Computed properties of Ba3SrHf2S8 (C2)

Ba3SrHf2S8 was built from Sr2SnS4 (Ama2) by replacing 75% of the Sr by Ba in an ordered pattern, then replacing Sn by Hf.

How was it computed?
The DFT code relaxed the cell in r2SCAN, with the DFT code's soft PAW datasets, plane waves to 500 eV, Gaussian smearing of 0.02 eV. A copy was also relaxed with the hybrid HSE06 and PBEsol.

Computing times, on virtual CPUs of a shared AMD EPYC server
Method | k-points | One run
r2SCAN | 3×4×4 | 2.3 min on 1 CPU
PBEsol | 3×4×4 | 76 s on 1 CPU
r2SCAN+SOC | 3×4×4 | 62 s on 4 CPUs
HSE06 | 2×3×3 | 88 s on 2 CPUs
HISS | 2×3×3 | 90 s on 2 CPUs
One run is the wall time to compute the 14-atom cell from scratch, at fixed geometry with those k-points, plus any analysis of its bands, orbitals and charges, which differs between methods. Semilocal runs correct the energies, forces and stresses of HSE06 and HISS for a coarse k-mesh, and a single run's time leaves them out.

The formation energy's elemental references include the S8 molecule. The HSE06 k-mesh is coarse, which can put its gap about 0.05 eV off.

Where are the atoms?
The crystal is monoclinic (C2). Its primitive cell in fractional coordinates:
a, b, c = 9.88, 6.762, 6.762 Å; α, β, γ = 109.76°, 88.68°, 91.32°
S 0.2373 0.9069 0.7481
S 0.7627 0.7481 0.9069
S 0.2467 0.1858 0.3183
S 0.7533 0.3183 0.1858
S 0.0565 0.4129 0.8851
S 0.9435 0.8851 0.4129
S 0.4402 0.4195 0.873
S 0.5598 0.873 0.4195
Sr 0 0.0359 0.0359
Ba 0.5 0.0028 0.0028
Ba 0.2467 0.6429 0.2792
Ba 0.7533 0.2792 0.6429
Hf 0.2463 0.2361 0.6899
Hf 0.7537 0.6899 0.2361

What does the calculation predict?
Property | Method and value
Band gap (eV) | r2SCAN gives 3.29, HSE06 gives 3.93, PBEsol gives 2.80
Formation energy (eV/atom) | r2SCAN gives −2.152, HSE06 gives −2.040, PBEsol gives −1.874
Volume per atom (Å³) | r2SCAN gives 30.36, HSE06 gives 30.52, PBEsol gives 29.03
Mean static permittivity | r2SCAN gives 9.7, PBEsol gives 10.2
Bulk modulus (GPa) | HSE06 gives 30, PBEsol gives 32

In r2SCAN the gap is nearly direct; the valence edge is mainly S p.

What is known of its stability?
At 0 K, r2SCAN finds no imaginary vibration at the zone centre.